Crystal record: Gd2GaAl5 (Cmcm)

The starting structure is that of Ce2Zn5Pb (Cmcm), with Ce replaced by Gd, Pb replaced by Ga, and Zn replaced by Al.

Method
VASP relaxed the atoms and the lattice in PBE+U, with PBE PAW potentials (Al, Ga_d, Gd), a 520 eV cutoff, Gaussian smearing of 0.1 eV, U = 6 eV on Gd f and 6×6×3 k-points along the computed cell's own vectors. The spins are collinear and spin–orbit coupling is left out, so no moment has an orbital part. An atom's moment is the part within a sphere round it, so the atoms' moments needn't add up to the cell's. In a test, a search of spin orders like the one below ended with antiparallel spins for three in four known antiferromagnets, and with parallel ones for seven in eight ferromagnets.

Computing times, on virtual CPUs of a shared Intel Xeon server
Method | k-points | Work | Runs | Total CPU time
PBE+U (VASP) | 6×6×3 | 1 cell of 16 atoms, relaxed | 6 | 10 h
A total includes any relaxation, mostly from another method's geometry, and further runs for band edges, spin states, other properties or references, whose cells and meshes can differ.

The PBE+U formation energy is against the pure elements, each relaxed by the same method, and has no fitted corrections. In a test on known compounds, such values lay typically 0.05 eV per atom from measured enthalpies, and over 0.18 in one case of ten. It doesn't show whether the crystal is stable against other compounds.

Structure
The crystal is orthorhombic (Cmcm). Its 16-atom cell in JSON:
{"lattice_angstrom": [[2.1663, -8.2264, 0.0], [2.1663, 8.2264, 0.0], [0.0, 0.0, 9.2434]], "species": ["Al", "Al", "Al", "Al", "Al", "Al", "Al", "Al", "Al", "Al", "Ga", "Ga", "Gd", "Gd", "Gd", "Gd"], "fractional": [[0.8071, 0.1929, 0.1052], [0.1929, 0.8071, 0.6052], [0.1929, 0.8071, 0.8948], [0.8071, 0.1929, 0.3948], [0.6429, 0.3571, 0.0289], [0.3571, 0.6429, 0.5289], [0.3571, 0.6429, 0.9711], [0.6429, 0.3571, 0.4711], [0.397, 0.603, 0.25], [0.603, 0.397, 0.75], [0.5499, 0.4501, 0.25], [0.4501, 0.5499, 0.75], [0.1941, 0.8059, 0.25], [0.8059, 0.1941, 0.75], [0.0, 0.0, 0.0], [0.0, 0.0, 0.5]]}

Spin moments in μB, in the same order of atoms:
PBE+U: −0.01 −0.01 −0.01 −0.01 −0.01 −0.01 −0.01 −0.01 −0.01 −0.01 −0.02 −0.02 6.95 6.95 6.94 6.94

Results
Net spin moment of the 16-atom cell: PBE+U gives 29.02 μB
Formation energy: PBE+U gives −0.364 eV/atom
Volume: PBE+U gives 20.59 Å³ per atom

In PBE+U the state given has parallel spins, and no gap or one of under 0.1 eV. Its spins started with sizes of 7 μB on Gd. The crystal was first relaxed from a start with parallel spins, and two other patterns of signs were then tried at that geometry. The first state is the one given. The nearest other had antiparallel spins that cancel, and lay within 1 meV per atom of Gd of it, above or below. So small a difference leaves the true order open. The relaxation kept the symmetry of the atoms and their starting spins. Any distortions of under 0.02 Å were then averaged out.